Relaxed structures: CuSnO2

In CuSnO2, one Cu atom in 8 was replaced by In or Au. All runs used one cell of 32 atoms, in which the atoms and the lattice relaxed.

In substituting for Cu in CuSnO2 (P4mm), 1 in 8, relaxed in PBE+D3(BJ) (VASP):
{"group": "I4mm", "cell": {"a": 10.889, "c": 8.474}, "sites": [["Cu", "2a", 0, 0, 0.8999], ["Cu", "4b", 0, 0.5, 0.4514], ["Cu", "8c", 0.2475, 0.2475, 0.4385], ["In", "2a", 0, 0, 0.3623], ["O", "8c", 0.1256, 0.1256, 0.4906], ["O", "8c", 0.1271, 0.1271, 0.9508], ["O", "16e", 0.1234, 0.3739, 0.9865], ["Sn", "8d", 0, 0.2387, 0.1011], ["Sn", "8d", 0, 0.2494, 0.6297]]}

Au substituting for Cu in CuSnO2 (P4mm), 1 in 8, relaxed in PBE+D3(BJ) (VASP) (doubtful):
{"group": "I4mm", "cell": {"a": 10.997, "c": 8.166}, "sites": [["Au", "2a", 0, 0, 0.4358], ["Cu", "2a", 0, 0, 0.9275], ["Cu", "4b", 0, 0.5, 0.4328], ["Cu", "8c", 0.2479, 0.2479, 0.9298], ["O", "8c", 0.1242, 0.1242, 0.9694], ["O", "8c", 0.1305, 0.1305, 0.4829], ["O", "16e", 0.1235, 0.3741, 0.9731], ["Sn", "8d", 0, 0.2478, 0.1159], ["Sn", "8d", 0, 0.2592, 0.6237]]}
